Relaxed structures: PdPb2

Films of PdPb2 with (100) faces were cut to different thicknesses. Each has the bulk's composition, and bare surfaces. The in-plane lattice was held at the bulk's, and all atoms relaxed.

The (100) surface of PdPb2 (I4/mcm), 6.9 Å film, relaxed in r2SCAN:
12
Lattice="6.9297 0 0 0 5.9049 0 0 0 18.679" pbc="T T F"
Pb 1.646 0 6.686
Pb 5.283 2.952 6.686
Pd 3.465 1.476 8.139
Pd 3.465 4.429 8.139
Pb 5.843 0 8.303
Pb 1.087 2.952 8.303
Pb 2.378 0 10.376
Pb 4.552 2.952 10.376
Pd 0 1.476 10.54
Pd 0 4.429 10.54
Pb 5.111 0 11.993
Pb 1.818 2.952 11.993

The (100) surface of PdPb2 (I4/mcm), 6.9 Å film, relaxed in PBEsol:
12
Lattice="6.8753 0 0 0 5.8163 0 0 0 18.679" pbc="T T F"
Pb 1.588 0 6.681
Pb 5.287 2.908 6.681
Pd 3.438 1.454 8.088
Pd 3.438 4.362 8.088
Pb 5.804 0 8.354
Pb 1.072 2.908 8.354
Pb 2.366 0 10.325
Pb 4.51 2.908 10.325
Pd 0 1.454 10.591
Pd 0 4.362 10.591
Pb 5.026 0 11.998
Pb 1.85 2.908 11.998

The (100) surface of PdPb2 (I4/mcm), 10.3 Å film, relaxed in r2SCAN:
18
Lattice="6.9297 0 0 0 5.9049 0 0 0 22.1186" pbc="T T F"
Pb 1.595 0 6.472
Pb 5.334 2.952 6.472
Pd 3.465 1.476 7.949
Pd 3.465 4.429 7.949
Pb 5.919 0 8.419
Pb 1.011 2.952 8.419
Pb 2.204 0 10.037
Pb 4.726 2.952 10.037
Pd 0 1.476 11.059
Pd 0 4.429 11.059
Pb 4.726 0 12.082
Pb 2.204 2.952 12.082
Pb 1.011 0 13.7
Pb 5.919 2.952 13.7
Pd 3.465 1.476 14.169
Pd 3.465 4.429 14.169
Pb 5.334 0 15.646
Pb 1.595 2.952 15.646

The (100) surface of PdPb2 (I4/mcm), 10.3 Å film, relaxed in PBEsol:
18
Lattice="6.8753 0 0 0 5.8163 0 0 0 22.1186" pbc="T T F"
Pb 1.526 0 6.503
Pb 5.35 2.908 6.503
Pd 3.438 1.454 7.938
Pd 3.438 4.362 7.938
Pb 5.872 0 8.484
Pb 1.004 2.908 8.484
Pb 2.211 0 10.036
Pb 4.665 2.908 10.036
Pd 0 1.454 11.059
Pd 0 4.362 11.059
Pb 4.665 0 12.082
Pb 2.211 2.908 12.082
Pb 1.004 0 13.635
Pb 5.872 2.908 13.635
Pd 3.438 1.454 14.18
Pd 3.438 4.362 14.18
Pb 5.35 0 15.615
Pb 1.526 2.908 15.615

The (100) surface of PdPb2 (I4/mcm), 13.8 Å film, relaxed in r2SCAN:
24
Lattice="6.9297 0 0 0 5.9049 0 0 0 25.5582" pbc="T T F"
Pb 1.649 0 6.472
Pb 5.281 2.952 6.472
Pd 3.465 1.476 7.981
Pd 3.465 4.429 7.981
Pb 5.939 0 8.422
Pb 0.99 2.952 8.422
Pb 2.173 0 10.027
Pb 4.756 2.952 10.027
Pd 0 1.476 11.068
Pd 0 4.429 11.068
Pb 4.623 0 12.111
Pb 2.307 2.952 12.111
Pb 1.158 0 13.447
Pb 5.772 2.952 13.447
Pd 3.465 1.476 14.491
Pd 3.465 4.429 14.491
Pb 5.638 0 15.531
Pb 1.292 2.952 15.531
Pb 2.474 0 17.137
Pb 4.455 2.952 17.137
Pd 0 1.476 17.577
Pd 0 4.429 17.577
Pb 5.114 0 19.086
Pb 1.816 2.952 19.086

The (100) surface of PdPb2 (I4/mcm), 13.8 Å film, relaxed in PBEsol:
24
Lattice="6.8753 0 0 0 5.8163 0 0 0 25.5582" pbc="T T F"
Pb 1.56 0 6.517
Pb 5.315 2.908 6.517
Pd 3.438 1.454 7.963
Pd 3.438 4.362 7.963
Pb 5.884 0 8.5
Pb 0.992 2.908 8.5
Pb 2.19 0 10.033
Pb 4.685 2.908 10.033
Pd 0 1.454 11.08
Pd 0 4.362 11.08
Pb 4.575 0 12.128
Pb 2.3 2.908 12.128
Pb 1.138 0 13.43
Pb 5.738 2.908 13.43
Pd 3.438 1.454 14.478
Pd 3.438 4.362 14.478
Pb 5.628 0 15.525
Pb 1.247 2.908 15.525
Pb 2.446 0 17.058
Pb 4.429 2.908 17.058
Pd 0 1.454 17.595
Pd 0 4.362 17.595
Pb 4.998 0 19.041
Pb 1.878 2.908 19.041

The (100) surface of PdPb2 (I4/mcm), 17.2 Å film, relaxed in r2SCAN:
30
Lattice="6.9297 0 0 0 5.9049 0 0 0 28.9978" pbc="T T F"
Pb 1.588 0 6.445
Pb 5.341 2.952 6.445
Pd 3.465 1.476 7.884
Pd 3.465 4.429 7.884
Pb 5.91 0 8.415
Pb 1.019 2.952 8.415
Pb 2.197 0 9.967
Pb 4.732 2.952 9.967
Pd 0 1.476 11.041
Pd 0 4.429 11.041
Pb 4.605 0 12.114
Pb 2.325 2.952 12.114
Pb 1.134 0 13.391
Pb 5.796 2.952 13.391
Pd 3.465 1.476 14.499
Pd 3.465 4.429 14.499
Pb 5.796 0 15.607
Pb 1.134 2.952 15.607
Pb 2.325 0 16.884
Pb 4.605 2.952 16.884
Pd 0 1.476 17.956
Pd 0 4.429 17.956
Pb 4.732 0 19.031
Pb 2.197 2.952 19.031
Pb 1.019 0 20.583
Pb 5.91 2.952 20.583
Pd 3.465 1.476 21.114
Pd 3.465 4.429 21.114
Pb 5.341 0 22.553
Pb 1.588 2.952 22.553

The (100) surface of PdPb2 (I4/mcm), 17.2 Å film, relaxed in PBEsol:
30
Lattice="6.8753 0 0 0 5.8163 0 0 0 28.9978" pbc="T T F"
Pb 1.513 0 6.508
Pb 5.362 2.908 6.508
Pd 3.438 1.454 7.895
Pd 3.438 4.362 7.895
Pb 5.859 0 8.507
Pb 1.016 2.908 8.507
Pb 2.208 0 9.994
Pb 4.667 2.908 9.994
Pd 0 1.454 11.064
Pd 0 4.362 11.064
Pb 4.56 0 12.135
Pb 2.316 2.908 12.135
Pb 1.117 0 13.393
Pb 5.758 2.908 13.393
Pd 3.438 1.454 14.499
Pd 3.438 4.362 14.499
Pb 5.758 0 15.605
Pb 1.117 2.908 15.605
Pb 2.316 0 16.863
Pb 4.56 2.908 16.863
Pd 0 1.454 17.934
Pd 0 4.362 17.934
Pb 4.667 0 19.004
Pb 2.208 2.908 19.004
Pb 1.016 0 20.491
Pb 5.859 2.908 20.491
Pd 3.438 1.454 21.102
Pd 3.438 4.362 21.102
Pb 5.362 0 22.489
Pb 1.513 2.908 22.489
